Relaxed structures: PbMn2F6

In PbMn2F6, every Pb atom was replaced by Ge, Sn or Ba. Each began in the structure of PbMn2F6, and the atoms and the lattice relaxed within its symmetry.

PbMn2F6 (P-31m), spin-polarized, relaxed in HSE06 (VASP):
{"group": "P-31m", "cell": {"a": 5.612, "c": 5.203}, "sites": [["F", "6k", 0, 0.3582, 0.2838], ["Mn", "2d", "1/3", "2/3", 0.5], ["Pb", "1a", 0, 0, 0]]}

GeMn2F6 (P-31m), spin-polarized, relaxed in PBEsol (VASP):
{"group": "P-31m", "cell": {"a": 5.478, "c": 4.705}, "sites": [["F", "6k", 0, 0.3419, 0.2669], ["Ge", "1a", 0, 0, 0], ["Mn", "2d", "1/3", "2/3", 0.5]]}

GeMn2F6 (P-31m), spin-polarized, relaxed in r2SCAN (VASP):
{"group": "P-31m", "cell": {"a": 5.52, "c": 4.656}, "sites": [["F", "6k", 0, 0.343, 0.2656], ["Ge", "1a", 0, 0, 0], ["Mn", "2d", "1/3", "2/3", 0.5]]}

BaMn2F6 (P-31m), spin-polarized, relaxed in HSE06 (VASP):
{"group": "P-31m", "cell": {"a": 5.63, "c": 5.521}, "sites": [["Ba", "1a", 0, 0, 0], ["F", "6k", 0, 0.3684, 0.291], ["Mn", "2d", "1/3", "2/3", 0.5]]}

BaMn2F6 (P-31m), spin-polarized, relaxed in r2SCAN (VASP):
{"group": "P-31m", "cell": {"a": 5.586, "c": 5.523}, "sites": [["Ba", "1a", 0, 0, 0], ["F", "6k", 0, 0.371, 0.2895], ["Mn", "2d", "1/3", "2/3", 0.5]]}

BaMn2F6 (P-31m), held on the lattice of PbMn2F6, spin-polarized, relaxed in HSE06 (VASP):
{"group": "P-31m", "cell": {"a": 5.612, "c": 5.203}, "sites": [["Ba", "1a", 0, 0, 0], ["F", "6k", 0, 0.3735, 0.2818], ["Mn", "2d", "1/3", "2/3", 0.5]]}

BaMn2F6 (P-31m), held on the lattice of PbMn2F6, spin-polarized, relaxed in PBEsol (VASP):
{"group": "P-31m", "cell": {"a": 5.551, "c": 5.161}, "sites": [["Ba", "1a", 0, 0, 0], ["F", "6k", 0, 0.3762, 0.2782], ["Mn", "2d", "1/3", "2/3", 0.5]]}

BaMn2F6 (P-31m), held on the lattice of PbMn2F6, spin-polarized, relaxed in r2SCAN (VASP):
{"group": "P-31m", "cell": {"a": 5.575, "c": 5.166}, "sites": [["Ba", "1a", 0, 0, 0], ["F", "6k", 0, 0.3789, 0.2777], ["Mn", "2d", "1/3", "2/3", 0.5]]}
